Computed properties of Sc3Hf2TiIr6 (Cmmm)

Sc3Hf2TiIr6 was derived from ScHfIr2 (P4/mmm) by replacing 33.3% of the Hf by Zr in an ordered pattern, then replacing Zr by Ti.

r2SCAN: meta-GGA DFT (our DFT code), gave the structure
HSE06: hybrid DFT (our DFT code), relaxed for itself
PBEsol: plane-wave DFT (VASP), relaxed for itself
LDA+SOC: plane-wave DFT (our DFT code), relaxed for itself

Computing times, on virtual CPUs of a shared AMD EPYC server
Method | k-points | One run
r2SCAN (our DFT code) | 8×8×5 | 2 min on 1 CPU
r2SCAN (VASP) | 8×8×5 | not given
PBEsol (VASP) | 8×8×5 | not given
LDA+SOC (our DFT code) | 8×8×5 | 2 min on 2 CPUs
r2SCAN+SOC (our DFT code) | 8×8×5 | 95 s on 4 CPUs
HSE06 (our DFT code) | 8×8×5 | 56 s on 16 CPUs
One run is the wall time to compute the 12-atom cell from scratch, at fixed geometry with those k-points, plus any analysis of its bands, orbitals and charges, which differs between methods.

HSE06 tends to make a metal's bands too wide and its moments too large, so a GGA is often nearer to measurement. The density of states is a broadened average over interpolated bands, and can be 20% or more from the value at the Fermi level itself.

Property | r2SCAN | HSE06 | PBEsol | LDA+SOC
Formation energy (eV/atom) | −1.041 | −1.121 | −0.947 | −0.943
Volume per atom (Å³) | 16.66 | 16.63 | 16.29 | 15.90
Density of states within 0.4 eV of E_F (states/eV per atom) | 0.55 | 0.35 | 0.60 | 0.59

It has no band gap in r2SCAN. It has none in HSE06 either. The machine-learned potential MACE-MPA-0 has no result, as it relaxes the crystal to another structure.

The crystal is orthorhombic (Cmmm). Its primitive cell in POSCAR format:
Sc3Hf2TiIr6
1.0
3.0899 3.0899 0
-6.1793 3.0893 0
0 0 6.9791
Sc Ti Hf Ir
3 1 2 6
Direct
0 0 0
0.3337 0.6675 0
0.6663 0.3325 0
0 0 0.5
0.3354 0.6708 0.5
0.6646 0.3292 0.5
0.5 0 0.261
0.8353 0.6707 0.2585
0.1647 0.3293 0.2585
0.5 0 0.739
0.8353 0.6707 0.7415
0.1647 0.3293 0.7415